Crystal record: NaAu2Sb (Fm-3m)

This crystal was modelled from NaLi2Sb (Fm-3m) by replacing Li by Au.

VASP relaxed the cell in PBEsol, with PBE PAW potentials (Na_pv, Sb, Au), a 520 eV cutoff, Gaussian smearing of 0.1 eV. That geometry also served for r2SCAN (GPAW). A copy was also relaxed with the machine-learned potential SevenNet-l3i5.

Computing times, on virtual CPUs of a shared Intel Xeon server
Method | k-points | One run
PBEsol (VASP) | 8×8×8 | not given
r2SCAN (GPAW) | 8×8×8 | 2.5 min on 2 CPUs
HSEsol (VASP) | 5×5×5 | not given
SevenNet-l3i5 | n/a | under 1 s on 1 CPU
One run is the wall time to compute the 4-atom cell from scratch, at fixed geometry with those k-points, plus any analysis of its bands, orbitals and charges, which differs between methods.

A machine-learned potential finds that this structure, once disturbed, distorts and gains at least 68 meV per atom. The Fermi velocity is from interpolated bands, which at times puts it 10 to 20% too low. The density of states is a broadened average over interpolated bands, and can be 20% or more from the value at the Fermi level itself.

data_NaAu2Sb
_symmetry_space_group_name_H-M 'Fm-3m'
_symmetry_Int_Tables_number 225
_cell_length_a 6.812
_cell_length_b 6.812
_cell_length_c 6.812
_cell_angle_alpha 90
_cell_angle_beta 90
_cell_angle_gamma 90
loop_
_atom_site_label
_atom_site_fract_x
_atom_site_fract_y
_atom_site_fract_z
Au1 0.25 0.25 0.25
Na1 0 0 0.5
Sb1 0 0 0

Property | Method and value
Formation energy (eV/atom) | PBEsol gives −0.158, SevenNet-l3i5 gives −0.215
Volume per atom (Å³) | PBEsol gives 19.75, SevenNet-l3i5 gives 21.07
Bulk modulus (GPa) | SevenNet-l3i5 gives 59
Density of states at E_F (states/eV per atom) | PBEsol gives 0.32, r2SCAN gives 0.27
Highest phonon at Γ (cm⁻¹) | PBEsol gives 212, SevenNet-l3i5 gives 172
Mean Fermi velocity (10⁵ m/s) | PBEsol gives 7.7, r2SCAN gives 8.4

It has no band gap in PBEsol.

At 0 K, PBEsol finds almost no stiffness against one strain.